Relaxed structures: CaY2Zn2

The outermost plane of Y on both faces of a (100) film of CaY2Zn2 was replaced by Sc, Dy or Er. The film has 15 atoms in its cell. They relaxed, at the in-plane lattice that an earlier step gave it.

A (100) film of CaY2Zn2, about 12 Å thick (on the ordered crystal's own axes), relaxed in PBEsol (our DFT code):
15
Lattice="8.1965 0 0 0 3.7149 0 0 0 23.8394" pbc="T T F"
Zn 1.26 0 6.905
Y 7.264 1.857 6.907
Ca 4.2 0 7.347
Zn 7.248 0 9.085
Y 1.654 1.857 9.195
Y 5.237 1.857 10.33
Zn 3.019 0 11.08
Ca 0 0 11.92
Zn 5.177 0 12.759
Y 2.959 1.857 13.509
Y 6.543 1.857 14.644
Zn 0.949 0 14.755
Ca 3.997 0 16.493
Zn 6.936 0 16.935
Y 0.932 1.857 16.933

A (100) film of CaY2Zn2, about 12 Å thick (on the ordered crystal's own axes), relaxed in r2SCAN (our DFT code):
15
Lattice="8.1965 0 0 0 3.7149 0 0 0 23.8394" pbc="T T F"
Y 7.327 1.857 6.71
Zn 1.293 0 6.802
Ca 4.233 0 7.171
Zn 7.258 0 8.99
Y 1.668 1.857 9.15
Y 5.252 1.857 10.277
Zn 3.016 0 11.093
Ca 0 0 11.92
Zn 5.18 0 12.747
Y 2.944 1.857 13.562
Y 6.529 1.857 14.69
Zn 0.938 0 14.85
Ca 3.964 0 16.669
Zn 6.904 0 17.038
Y 0.87 1.857 17.129

A (100) film of CaY2Zn2, about 12 Å thick (on the ordered crystal's own axes), relaxed in vdW-DF-C09 (SIESTA):
15
Lattice="8.1965 0 0 0 3.7149 0 0 0 23.8394" pbc="T T F"
Y 7.16 1.857 6.915
Zn 1.179 0 7.005
Ca 4.138 0 7.523
Zn 7.242 0 9.093
Y 1.591 1.857 9.25
Y 5.288 1.857 10.399
Zn 3.052 0 11.033
Ca 0 0 11.92
Zn 5.145 0 12.806
Y 2.908 1.857 13.441
Y 6.606 1.857 14.589
Zn 0.955 0 14.746
Ca 4.058 0 16.316
Zn 7.017 0 16.835
Y 1.036 1.857 16.924

A (100) film of CaY2Zn2, about 12 Å thick (on the ordered crystal's own axes), with Sc for the outermost Y, relaxed in PBEsol (our DFT code):
15
Lattice="8.1965 0 0 0 3.7149 0 0 0 23.0318" pbc="T T F"
Zn 1.063 0 6.6
Sc 7.167 1.857 6.823
Ca 4.155 0 6.877
Zn 7.301 0 8.733
Y 1.678 1.857 8.802
Y 5.227 1.857 9.878
Zn 3.018 0 10.721
Ca 0 0 11.516
Zn 5.179 0 12.31
Y 2.969 1.857 13.153
Y 6.519 1.857 14.23
Zn 0.895 0 14.299
Ca 4.042 0 16.155
Sc 1.03 1.857 16.209
Zn 7.133 0 16.432

A (100) film of CaY2Zn2, about 12 Å thick (on the ordered crystal's own axes), with Sc for the outermost Y, relaxed in r2SCAN (our DFT code):
15
Lattice="8.1965 0 0 0 3.7149 0 0 0 23.0318" pbc="T T F"
Zn 1.051 0 6.506
Ca 4.147 0 6.665
Sc 7.163 1.857 6.735
Zn 7.324 0 8.686
Y 1.699 1.857 8.742
Y 5.221 1.857 9.811
Zn 3.003 0 10.754
Ca 0 0 11.516
Zn 5.194 0 12.278
Y 2.976 1.857 13.22
Zn 0.872 0 14.345
Y 6.497 1.857 14.29
Sc 1.033 1.857 16.297
Ca 4.049 0 16.367
Zn 7.145 0 16.526

A (100) film of CaY2Zn2, about 12 Å thick (on the ordered crystal's own axes), with Sc for the outermost Y, relaxed in vdW-DF-C09 (SIESTA):
15
Lattice="8.1965 0 0 0 3.7149 0 0 0 23.0318" pbc="T T F"
Zn 1.029 0 6.663
Sc 7.103 1.857 6.8
Ca 4.121 0 7.086
Zn 7.268 0 8.729
Y 1.606 1.857 8.848
Y 5.27 1.857 9.964
Zn 3.046 0 10.656
Ca 0 0 11.516
Zn 5.151 0 12.376
Y 2.926 1.857 13.068
Y 6.59 1.857 14.183
Zn 0.929 0 14.303
Ca 4.075 0 15.946
Sc 1.093 1.857 16.232
Zn 7.167 0 16.369

A (100) film of CaY2Zn2, about 12 Å thick (on the ordered crystal's own axes), with Er for the outermost Y, spin-polarized, relaxed in PBEsol (our DFT code):
15
Lattice="8.1965 0 0 0 3.7149 0 0 0 23.0318" pbc="T T F"
Er 7.269 1.857 6.389
Zn 1.316 0 6.556
Ca 4.218 0 7.095
Zn 7.227 0 8.647
Y 1.612 1.857 8.806
Y 5.272 1.857 9.987
Zn 3.029 0 10.636
Ca 0 0 11.516
Zn 5.167 0 12.395
Y 2.924 1.857 13.045
Y 6.584 1.857 14.226
Zn 0.97 0 14.385
Ca 3.978 0 15.937
Zn 6.88 0 16.476
Er 0.928 1.857 16.643
